Relaxed structures: MnFeB2

Biaxial strain was applied to MnFeB2 in the (001) plane. Positive strain is tensile. Indices refer to the conventional cell of the ordered crystal (P21/m). The atoms and the rest of the lattice relaxed, so that the only stress is the imposed one.

MnFeB2 (P21/m), -0.5% biaxial strain in the (001) plane, spin-polarized, relaxed in PBEsol (VASP):
{"group": "P2_1/m", "cell": {"a": 4.003, "b": 2.935, "c": 5.372, "beta": 90.06}, "sites": [["B", "2e", 0.119, 0.25, 0.965], ["B", "2e", 0.3811, 0.25, 0.466], ["Fe", "2e", 0.3786, 0.75, 0.1792], ["Mn", "2e", 0.1216, 0.75, 0.6771]]}

MnFeB2 (P21/m), +0.5% biaxial strain in the (001) plane, spin-polarized, relaxed in PBEsol (VASP):
{"group": "P2_1/m", "cell": {"a": 4.043, "b": 2.964, "c": 5.315, "beta": 90.06}, "sites": [["B", "2e", 0.118, 0.25, 0.9649], ["B", "2e", 0.382, 0.25, 0.4658], ["Fe", "2e", 0.3773, 0.75, 0.1785], ["Mn", "2e", 0.1227, 0.75, 0.6761]]}

MnFeB2 (P21/m), +1% biaxial strain in the (001) plane, spin-polarized, relaxed in PBEsol (VASP):
{"group": "P2_1/m", "cell": {"a": 4.063, "b": 2.979, "c": 5.287, "beta": 90.06}, "sites": [["B", "2e", 0.1175, 0.25, 0.9649], ["B", "2e", 0.3825, 0.25, 0.4657], ["Fe", "2e", 0.3766, 0.75, 0.1781], ["Mn", "2e", 0.1233, 0.75, 0.6756]]}

MnFeB2 (P21/m), +1% biaxial strain in the (001) plane, other dimensions held, spin-polarized, relaxed in PBEsol (VASP):
{"group": "P2_1/m", "cell": {"a": 4.063, "b": 2.979, "c": 5.344, "beta": 90.06}, "sites": [["B", "2e", 0.1175, 0.25, 0.965], ["B", "2e", 0.3824, 0.25, 0.4659], ["Fe", "2e", 0.3773, 0.75, 0.1786], ["Mn", "2e", 0.1227, 0.75, 0.6763]]}
